Relaxed structures: WSnSe4

In WSnSe4, every Sn atom was replaced by Zr, Hf or Pt. Each began in the structure of WSnSe4, and the atoms and the lattice relaxed within its symmetry.

WPtSe4 (Pmn21), unstable to distortion according to a learned potential, relaxed in rev-vdW-DF2 (VASP):
{"group": "Pmn2_1", "cell": {"a": 3.472, "b": 6.055, "c": 12.163}, "sites": [["Pt", "2a", 0, 0.5112, 0.5102], ["Se", "2a", 0, 0.1897, 0.3609], ["Se", "2a", 0, 0.2782, 0.8957], ["Se", "2a", 0, 0.6183, 0.155], ["Se", "2a", 0, 0.8873, 0.6156], ["W", "2a", 0, 0.8894, 0.0079]]}

WPtSe4 (Pmn21), held on the lattice of WSnSe4, relaxed in rev-vdW-DF2 (VASP):
{"group": "Pmn2_1", "cell": {"a": 3.586, "b": 6.923, "c": 11.861}, "sites": [["Pt", "2a", 0, 0.5971, 0.5072], ["Se", "2a", 0, 0.2227, 0.8939], ["Se", "2a", 0, 0.2726, 0.3911], ["Se", "2a", 0, 0.5829, 0.12], ["Se", "2a", 0, 0.9223, 0.6252], ["W", "2a", 0, 0.9035, 0.0079]]}
